Relaxed structures: Sc2MoMn

Films of Sc2MoMn with (110) faces were cut to different thicknesses. Each has the bulk's composition, and bare surfaces. The in-plane lattice was held at the bulk's, and all atoms relaxed.

Sc2MoMn (P4mm), relaxed in PBEsol:
{"group": "P4mm", "cell": {"a": 3.022, "c": 7.618}, "sites": [["Mn", "1b", 0.5, 0.5, 0.7769], ["Mo", "1a", 0, 0, 0.6053], ["Sc", "1a", 0, 0, 0], ["Sc", "1b", 0.5, 0.5, 0.3537]]}

Sc2MoMn (P4mm), relaxed in r2SCAN+rVV10:
{"group": "P4mm", "cell": {"a": 3.043, "c": 7.686}, "sites": [["Mn", "1b", 0.5, 0.5, 0.7768], ["Mo", "1a", 0, 0, 0.6067], ["Sc", "1a", 0, 0, 0.9987], ["Sc", "1b", 0.5, 0.5, 0.3537]]}

The (110) surface of Sc2MoMn (P4mm), 4.3 Å film, relaxed in r2SCAN:
8
Lattice="7.712 0 0 0 4.3172 0 0 0 15.1368" pbc="T T F"
Sc 0.037 2.159 6.409
Sc 4.93 0 6.462
Mo 2.964 2.159 6.543
Mn 1.818 0 6.707
Mn 1.818 2.159 8.43
Mo 2.964 0 8.594
Sc 0.037 0 8.728
Sc 4.93 2.159 8.675

The (110) surface of Sc2MoMn (P4mm), 4.3 Å film, relaxed in PBEsol:
8
Lattice="7.6183 0 0 0 4.2734 0 0 0 15.1368" pbc="T T F"
Sc 0.026 2.137 6.426
Sc 4.875 0 6.473
Mo 2.946 2.137 6.548
Mn 1.783 0 6.703
Mn 1.783 2.137 8.434
Mo 2.946 0 8.588
Sc 0.026 0 8.711
Sc 4.875 2.137 8.664

The (110) surface of Sc2MoMn (P4mm), 4.3 Å film, relaxed in r2SCAN+rVV10:
8
Lattice="7.6848 0 0 0 4.304 0 0 0 15.1368" pbc="T T F"
Sc 0.034 2.152 6.405
Sc 4.914 0 6.457
Mo 2.957 2.152 6.541
Mn 1.809 0 6.707
Mn 1.809 2.152 8.429
Mo 2.957 0 8.596
Sc 0.034 0 8.732
Sc 4.914 2.152 8.68

The (110) surface of Sc2MoMn (P4mm), 6.4 Å film, relaxed in r2SCAN:
12
Lattice="7.712 0 0 0 4.3172 0 0 0 17.2736" pbc="T T F"
Sc 4.772 0 6.273
Sc 0.132 2.159 6.263
Mo 2.932 2.159 6.598
Mn 1.826 0 6.717
Mo 3.17 0 8.637
Sc 7.604 0 8.637
Mn 1.73 2.159 8.637
Sc 5.131 2.159 8.637
Mn 1.826 0 10.557
Mo 2.932 2.159 10.675
Sc 4.772 0 11.001
Sc 0.132 2.159 11.011

The (110) surface of Sc2MoMn (P4mm), 6.4 Å film, relaxed in PBEsol:
12
Lattice="7.6183 0 0 0 4.2734 0 0 0 17.2736" pbc="T T F"
Sc 4.719 0 6.295
Sc 0.123 2.137 6.299
Mo 2.913 2.137 6.606
Mn 1.791 0 6.733
Mo 3.15 0 8.637
Sc 7.492 0 8.637
Mn 1.706 2.137 8.637
Sc 5.07 2.137 8.637
Mn 1.791 0 10.541
Mo 2.913 2.137 10.667
Sc 4.719 0 10.979
Sc 0.123 2.137 10.975

The (110) surface of Sc2MoMn (P4mm), 6.4 Å film, relaxed in r2SCAN+rVV10:
12
Lattice="7.6848 0 0 0 4.304 0 0 0 17.2736" pbc="T T F"
Sc 4.763 0 6.272
Sc 0.123 2.152 6.265
Mo 2.925 2.152 6.599
Mn 1.817 0 6.718
Mo 3.16 0 8.637
Sc 7.573 0 8.637
Mn 1.72 2.152 8.637
Sc 5.119 2.152 8.637
Mn 1.817 0 10.555
Mo 2.925 2.152 10.674
Sc 4.763 0 11.002
Sc 0.123 2.152 11.009

The (110) surface of Sc2MoMn (P4mm), 8.5 Å film, relaxed in r2SCAN:
16
Lattice="7.712 0 0 0 4.3172 0 0 0 19.4105" pbc="T T F"
Sc 4.719 0 6.226
Sc 0.126 2.159 6.209
Mo 2.913 2.159 6.604
Mn 1.846 0 6.726
Sc 7.679 0 8.528
Sc 5.08 2.159 8.506
Mn 1.719 2.159 8.632
Mo 3.127 0 8.681
Mo 3.127 2.159 10.73
Mn 1.719 0 10.779
Sc 5.08 0 10.904
Sc 7.679 2.159 10.882
Mn 1.846 2.159 12.684
Mo 2.913 0 12.806
Sc 0.126 0 13.201
Sc 4.719 2.159 13.185

The (110) surface of Sc2MoMn (P4mm), 8.5 Å film, relaxed in PBEsol:
16
Lattice="7.6183 0 0 0 4.2734 0 0 0 19.4105" pbc="T T F"
Sc 4.672 0 6.269
Sc 0.105 2.137 6.263
Mo 2.889 2.137 6.612
Mn 1.801 0 6.75
Sc 7.572 0 8.55
Sc 5.018 2.137 8.519
Mn 1.713 2.137 8.645
Mo 3.109 0 8.682
Mo 3.109 2.137 10.729
Mn 1.713 0 10.765
Sc 5.018 0 10.891
Sc 7.572 2.137 10.861
Mn 1.801 2.137 12.661
Mo 2.889 0 12.798
Sc 0.105 0 13.147
Sc 4.672 2.137 13.142

The (110) surface of Sc2MoMn (P4mm), 8.5 Å film, relaxed in r2SCAN+rVV10:
16
Lattice="7.6848 0 0 0 4.304 0 0 0 19.4105" pbc="T T F"
Sc 4.711 0 6.227
Sc 0.119 2.152 6.21
Mo 2.907 2.152 6.607
Mn 1.836 0 6.729
Sc 7.647 0 8.531
Sc 5.067 2.152 8.509
Mn 1.71 2.152 8.635
Mo 3.117 0 8.682
Mo 3.117 2.152 10.728
Mn 1.71 0 10.775
Sc 5.067 0 10.901
Sc 7.647 2.152 10.88
Mn 1.836 2.152 12.682
Mo 2.907 0 12.803
Sc 0.119 0 13.2
Sc 4.711 2.152 13.183
